Computed properties of Mn3Co3GaGe (P4mm)

The starting structure is that of Fe3Ga (Pm-3m), with half of the Ga replaced by Ge and Fe replaced by equal parts of Mn and Co in one ordered arrangement.

How was it computed?
We optimised the atoms and lattice with plane-wave PBEsol in VASP, keeping the symmetry. We then ran rSCAN (VASP) on the result.

Computing times, on virtual CPUs of a shared server
Method | k-points | One run
PBEsol (VASP) | 10×10×6 | 3.2 min on 6 CPUs
rSCAN (VASP) | 10×10×6 | 6.5 min on 16 CPUs
One run is the wall time to compute the 8-atom cell from scratch, at fixed geometry with those k-points, plus any analysis of its bands, orbitals and charges, which differs between methods.

The density of states is a broadened average over interpolated bands, and can be 20% or more from the value at the Fermi level itself. The formation energy's elemental references include antiferromagnetic fcc Mn. Bulk Mn3Co3GaGe was computed with parallel spins. At its relaxed geometry under PBEsol, the lower of two antiparallel starts ends within 15 meV per magnetic atom, so the true order is left open.

Where are the atoms?
data_Mn3Co3GaGe
_symmetry_space_group_name_H-M 'P4mm'
_symmetry_Int_Tables_number 99
_cell_length_a 3.811
_cell_length_b 3.811
_cell_length_c 6.284
_cell_angle_alpha 90
_cell_angle_beta 90
_cell_angle_gamma 90
loop_
_atom_site_label
_atom_site_fract_x
_atom_site_fract_y
_atom_site_fract_z
Mn1 0 0.5 0.2494
Mn2 0.5 0.5 0.5099
Co1 0.5 0.5 0.0037
Co2 0 0.5 0.7461
Ga1 0 0 0.9862
Ge1 0 0 0.509

What does the calculation predict?
Property | Method and value
Formation energy (eV/atom) | PBEsol gives −0.093
Spin moment per atom (μB) | PBEsol gives 1.18, rSCAN gives 1.53
Volume per atom (Å³) | PBEsol gives 11.41
Density of states at E_F (states/eV per atom) | PBEsol gives 0.89, rSCAN gives 0.79

It has no band gap in PBEsol, and the states at the Fermi level are mainly Co d and Mn d. The machine-learned potential MACE-MPA-0 has no result, as it relaxes the parent to another structure.